Relaxed structures: Mn2CoGe

In Mn2CoGe, one Ge atom in 8 was replaced by Fe, Ni or Pb. All runs used one cell of 32 atoms, in which the atoms and the lattice relaxed.

Fe substituting for Ge in Mn2CoGe (F-43m), 1 in 8, spin-polarized, relaxed in PBEsol (doubtful):
{"group": "F-43m", "cell": {"a": 11.285}, "sites": [["Co", "16e", 0.1247, 0.1247, 0.3753], ["Co", "16e", 0.1249, 0.1249, 0.8751], ["Fe", "4a", 0, 0, 0], ["Ge", "4b", 0, 0, 0.5], ["Ge", "24g", 0.0019, 0.25, 0.25], ["Mn", "4c", 0.25, 0.25, 0.25], ["Mn", "4d", 0.25, 0.25, 0.75], ["Mn", "16e", 0.1197, 0.1197, 0.1197], ["Mn", "16e", 0.1249, 0.1249, 0.6249], ["Mn", "24f", 0, 0, 0.25]]}

Fe substituting for Ge in Mn2CoGe (F-43m), 1 in 8, spin-polarized, relaxed in r2SCAN (doubtful):
{"group": "F-43m", "cell": {"a": 11.897}, "sites": [["Co", "16e", 0.1224, 0.1224, 0.8776], ["Co", "16e", 0.1249, 0.1249, 0.3751], ["Fe", "4a", 0, 0, 0], ["Ge", "4b", 0, 0, 0.5], ["Ge", "24g", 0.0003, 0.25, 0.25], ["Mn", "4c", 0.25, 0.25, 0.25], ["Mn", "4d", 0.25, 0.25, 0.75], ["Mn", "16e", 0.1246, 0.1246, 0.1246], ["Mn", "16e", 0.1248, 0.1248, 0.6248], ["Mn", "24f", 0, 0, 0.2496]]}

Ni substituting for Ge in Mn2CoGe (F-43m), 1 in 8, spin-polarized, relaxed in PBEsol (doubtful):
{"group": "F-43m", "cell": {"a": 11.279}, "sites": [["Co", "16e", 0.1242, 0.1242, 0.3758], ["Co", "16e", 0.1265, 0.1265, 0.8735], ["Ge", "4b", 0, 0, 0.5], ["Ge", "24g", 0.0015, 0.25, 0.75], ["Mn", "4c", 0.25, 0.25, 0.25], ["Mn", "4d", 0.25, 0.25, 0.75], ["Mn", "16e", 0.124, 0.124, 0.124], ["Mn", "16e", 0.1241, 0.1241, 0.6241], ["Mn", "24f", 0, 0, 0.2454], ["Ni", "4a", 0, 0, 0]]}

Ni substituting for Ge in Mn2CoGe (F-43m), 1 in 8, spin-polarized, relaxed in r2SCAN (doubtful):
{"group": "F-43m", "cell": {"a": 11.791}, "sites": [["Co", "16e", 0.1239, 0.1239, 0.3761], ["Co", "16e", 0.1287, 0.1287, 0.8713], ["Ge", "4b", 0, 0, 0.5], ["Ge", "24g", 0.0045, 0.25, 0.25], ["Mn", "4c", 0.25, 0.25, 0.25], ["Mn", "4d", 0.25, 0.25, 0.75], ["Mn", "16e", 0.118, 0.118, 0.118], ["Mn", "16e", 0.1277, 0.1277, 0.6277], ["Mn", "24f", 0, 0, 0.2518], ["Ni", "4a", 0, 0, 0]]}

Pb substituting for Ge in Mn2CoGe (F-43m), 1 in 8, spin-polarized, relaxed in PBEsol (doubtful):
{"group": "F-43m", "cell": {"a": 11.394}, "sites": [["Co", "16e", 0.1242, 0.1242, 0.3758], ["Co", "16e", 0.1302, 0.1302, 0.8698], ["Ge", "4b", 0, 0, 0.5], ["Ge", "24g", 0.0005, 0.25, 0.75], ["Mn", "4c", 0.25, 0.25, 0.25], ["Mn", "4d", 0.25, 0.25, 0.75], ["Mn", "16e", 0.1244, 0.1244, 0.6244], ["Mn", "16e", 0.1322, 0.1322, 0.1322], ["Mn", "24f", 0, 0, 0.252], ["Pb", "4a", 0, 0, 0]]}

Pb substituting for Ge in Mn2CoGe (F-43m), 1 in 8, spin-polarized, relaxed in r2SCAN (doubtful):
{"group": "F-43m", "cell": {"a": 12.0}, "sites": [["Co", "16e", 0.1258, 0.1258, 0.3742], ["Co", "16e", 0.1303, 0.1303, 0.8697], ["Ge", "4b", 0, 0, 0.5], ["Ge", "24g", 0.0029, 0.25, 0.75], ["Mn", "4c", 0.25, 0.25, 0.25], ["Mn", "4d", 0.25, 0.25, 0.75], ["Mn", "16e", 0.1248, 0.1248, 0.6248], ["Mn", "16e", 0.1311, 0.1311, 0.1311], ["Mn", "24f", 0, 0, 0.2499], ["Pb", "4a", 0, 0, 0]]}
